Crystal record: LaBiO2S (P21/m)

This crystal was built from LaBiO2Se (P21/m) by replacing Se by S.

How was it computed?
Structure relaxed by HSE06 in our DFT code. Relaxed separately: r2SCAN (our DFT code), the machine-learned potential MACE-MPA-0 and r2SCAN+D4 (our DFT code).

Computing times, on virtual CPUs of a shared AMD EPYC server
Method | k-points | One run
HSE06 (our DFT code) | 4×6×3 | 77 s on 2 CPUs
r2SCAN (our DFT code) | 4×6×3 | 55 s on 1 CPU
r2SCAN+D4 (our DFT code) | 4×6×3 | 45 s on 1 CPU
DD-r2SCANH+SOC (our DFT code) | 2×3×2 | 5 min on 2 CPUs
HSE06+BSE (VASP) | 4×6×4 | not given
MACE-MPA-0 | n/a | under 1 s on 1 CPU
One run is the wall time to compute the 10-atom cell from scratch, at fixed geometry with those k-points, plus any analysis of its bands, orbitals and charges, which differs between methods. One run of DD-r2SCANH+SOC (our DFT code) leaves out the run for its permittivity. The time of a method with +BSE in its name includes its semilocal bands and screening, but not the run whose gap it borrows.

Spin-orbit coupling is left out of the properties listed below, though the crystal holds Bi. The formation energy's elemental references include the S8 molecule.

Where are the atoms?
The crystal is monoclinic (P21/m). Its primitive cell in POSCAR format:
LaBiO2S
1.0
-1.8562 0 -6.3498
0 4.0773 0
7.7633 0 -0.1429
O S La Bi
4 2 2 2
Direct
0.0111 0.75 0.6376
0.9889 0.25 0.3624
0.973 0.75 0.1081
0.027 0.25 0.8919
0.5526 0.75 0.7369
0.4474 0.25 0.2631
0.2009 0.75 0.4129
0.7991 0.25 0.5871
0.1884 0.75 0.9218
0.8116 0.25 0.0782

La has 4 O at 2.40 to 2.45 and 3 S at 2.94 to 3.03 Å; Bi has 4 O at 2.21 to 2.28 Å.

What does the calculation predict?
Property | HSE06 | r2SCAN | MACE-MPA-0 | r2SCAN+D4
Band gap (eV) | 3.45 | 2.93 | n/a | 2.91
Formation energy (eV/atom) | −2.079 | −2.223 | −2.147 | −2.277
Volume per atom (Å³) | 20.21 | 20.33 | 20.68 | 20.11
Mean static permittivity | n/a | n/a | n/a | 23.6
Bulk modulus (GPa) | n/a | n/a | 56 | n/a
Harmonic-mean electron mass (m_e) | n/a | 0.887 | n/a | 0.868

In HSE06 the gap is indirect. PBEsol in our DFT code disagrees on the bulk modulus, giving 80 GPa. Excitons were added by the Bethe-Salpeter equation (HSE06+BSE, in VASP), on r2SCAN bands moved rigidly to the gap of HSE06. The equation's k-mesh and limited bands can put its refractive index 5% off, or 10% near the absorption edge. HSE06's gap is often 1 to 3 eV too narrow in a wide-gap crystal, and about 1 eV in a thin film, which puts the excitons too low by as much, and an index up to 15% too high. In HSE06+BSE, the mean refractive index at 589 nm is 2.66.

What is known of its stability?
At 0 K, HSE06 finds no imaginary vibration at the zone centre.